Crystal record: CdHgZn4Se2Te4 (C222)

CdHgZn4Se2Te4 was modelled from CdZn2SeTe2 (C222; itself made from ZnTe by substitution) by making a 1 + 1 superlattice of Cd and Hg (001) planes (on the ordered crystal's own axes).

Method
Our DFT code relaxed the cell in r2SCAN, with our DFT code's soft PAW datasets, plane waves to 500 eV, Gaussian smearing of 0.1 eV. A copy was also relaxed with the hybrid HSE06 (our DFT code) and PBEsol (our DFT code).

Computing times, on virtual CPUs of a shared AMD EPYC server
Method | k-points | One run
r2SCAN (our DFT code) | 7×7×1 | 87 s on 1 CPU
r2SCAN (GPAW) | 7×7×1 | not given
PBEsol (our DFT code) | 7×7×1 | 66 s on 1 CPU
r2SCAN+SOC (our DFT code) | 7×7×1 | 1.8 min on 4 CPUs
HSE06 (our DFT code) | 7×7×1 | 93 s on 4 CPUs
HISS (our DFT code) | 7×7×1 | 89 s on 4 CPUs
One run is the wall time to compute the 12-atom cell from scratch, at fixed geometry with those k-points, plus any analysis of its bands, orbitals and charges, which differs between methods.

A machine-learned potential finds that this structure, once disturbed, distorts and gains at least 5 meV per atom. Spin-orbit coupling is left out of the properties listed below, though the crystal holds Hg and Te.

Properties
Property | r2SCAN | HSE06 | PBEsol
Band gap (eV) | 0.03 | 0.37 | 0.00
Formation energy (eV/atom) | −0.407 | −0.446 | −0.285
Volume per atom (Å³) | 25.87 | 25.99 | 25.09
Harmonic-mean electron mass (m_e) | n/a | 0.068 | n/a
Harmonic-mean hole mass (m_e) | n/a | 0.32 | n/a

The r2SCAN gap is so narrow that the bands may be crossed or inverted. The hybrid HISS in our DFT code disagrees on the band gap, giving 0.74 eV. The force field Stillinger-Weber has no result, as it relaxes the crystal to another structure.

Stability
At 0 K, PBEsol finds a vibration that is very soft or unstable.

Structure
The crystal is orthorhombic (C222). Its primitive cell in POSCAR format:
CdHgZn4Se2Te4
1.0
2.1113 -3.6879 0
-4.282 -0.0031 0
0 0 -19.6516
Zn Se Hg Cd Te
4 2 1 1 4
Direct
0.5 0.5 0.5725
0.5 0.5 0.0728
0 0.5 0.9275
0 0.5 0.4272
0.5 0 0
0.5 0 0.5
0.5 0 0.75
0.5 0 0.25
0.5 0.5 0.8452
0.5 0.5 0.3446
0 0.5 0.6548
0 0.5 0.1554